Computed properties of PbSrZrSnO6 (F-43m)

This crystal was modelled from BaSrZrSnO6 (F-43m) by replacing Ba by Pb.

Structure relaxed by r2SCAN in our DFT code. Also run on that structure: the hybrid HSE06@PBE (GPAW). Relaxed separately: PBEsol (VASP) and the machine-learned potential SevenNet-0.

Computing times, on virtual CPUs of a shared Intel Xeon (Granite Rapids) server
Method | k-points | One run
r2SCAN (our DFT code) | 6×6×6 | 24 s on 1 CPU
r2SCAN (GPAW) | 6×6×6 | not given
PBEsol (VASP) | 6×6×6 | not given
r2SCAN+rVV10 (our DFT code) | 6×6×6 | 25 s on 1 CPU
HSE06@PBE (GPAW) | 3×3×3 | not given
SevenNet-0 | n/a | under 1 s on 1 CPU
One run is the wall time to compute the 10-atom cell from scratch, at fixed geometry with those k-points, plus any analysis of its bands, orbitals and charges, which differs between methods.

A machine-learned potential finds that this structure, once disturbed, distorts and gains at least 32 meV per atom. Spin-orbit coupling is left out of the properties listed below, though the crystal holds Pb.

data_PbSrZrSnO6
_symmetry_space_group_name_H-M 'F-43m'
_symmetry_Int_Tables_number 216
_cell_length_a 8.218
_cell_length_b 8.218
_cell_length_c 8.218
_cell_angle_alpha 90
_cell_angle_beta 90
_cell_angle_gamma 90
loop_
_atom_site_label
_atom_site_fract_x
_atom_site_fract_y
_atom_site_fract_z
O1 0 0 0.2481
Sr1 0.25 0.25 0.25
Zr1 0 0 0.5
Sn1 0 0 0
Pb1 0.25 0.25 0.75

Zr has 6 O at 2.07 Å; Sn has 6 O at 2.04 Å.

Band gap (eV): r2SCAN gives 3.77, HSE06@PBE gives 4.77, PBEsol gives 3.17
Formation energy (eV/atom): r2SCAN gives −2.577, PBEsol gives −2.444, SevenNet-0 gives −2.344
Volume per atom (Å³): r2SCAN gives 13.87, PBEsol gives 13.80, SevenNet-0 gives 14.36
Mean electronic permittivity: PBEsol gives 5.44
Highest TO phonon at Γ (cm⁻¹): PBEsol gives 821, SevenNet-0 gives 780

In r2SCAN the gap is nearly direct; the valence edge is mainly O p; the conduction edge is mainly Pb p.

At 0 K, PBEsol finds it unstable, with imaginary vibration at the zone centre (down to 169i cm⁻¹).